Relaxed structures: UPdCu4

In UPdCu4, every Pd atom was replaced by Ni or Pt. Each began in the structure of UPdCu4, and the atoms and the lattice relaxed within its symmetry.

UPdCu4 (F-43m), relaxed in r2SCAN0 (VASP):
{"group": "F-43m", "cell": {"a": 6.942}, "sites": [["Cu", "16e", 0.1243, 0.1243, 0.6243], ["Pd", "4c", 0.25, 0.25, 0.25], ["U", "4a", 0, 0, 0]]}

UNiCu4 (F-43m), relaxed in PBEsol (our DFT code):
{"group": "F-43m", "cell": {"a": 6.838}, "sites": [["Cu", "16e", 0.1239, 0.1239, 0.6239], ["Ni", "4c", 0.25, 0.25, 0.25], ["U", "4a", 0, 0, 0]]}

UNiCu4 (F-43m), relaxed in HSE06 (VASP):
{"group": "F-43m", "cell": {"a": 6.888}, "sites": [["Cu", "16e", 0.124, 0.124, 0.624], ["Ni", "4c", 0.25, 0.25, 0.25], ["U", "4a", 0, 0, 0]]}

UPtCu4 (F-43m), relaxed in PBEsol (our DFT code):
{"group": "F-43m", "cell": {"a": 6.929}, "sites": [["Cu", "16e", 0.1244, 0.1244, 0.6244], ["Pt", "4c", 0.25, 0.25, 0.25], ["U", "4a", 0, 0, 0]]}

UPtCu4 (F-43m), relaxed in r2SCAN0 (VASP):
{"group": "F-43m", "cell": {"a": 6.925}, "sites": [["Cu", "16e", 0.1245, 0.1245, 0.6245], ["Pt", "4c", 0.25, 0.25, 0.25], ["U", "4a", 0, 0, 0]]}

UPtCu4 (F-43m), relaxed in HSE06 (VASP):
{"group": "F-43m", "cell": {"a": 6.965}, "sites": [["Cu", "16e", 0.1245, 0.1245, 0.6245], ["Pt", "4c", 0.25, 0.25, 0.25], ["U", "4a", 0, 0, 0]]}
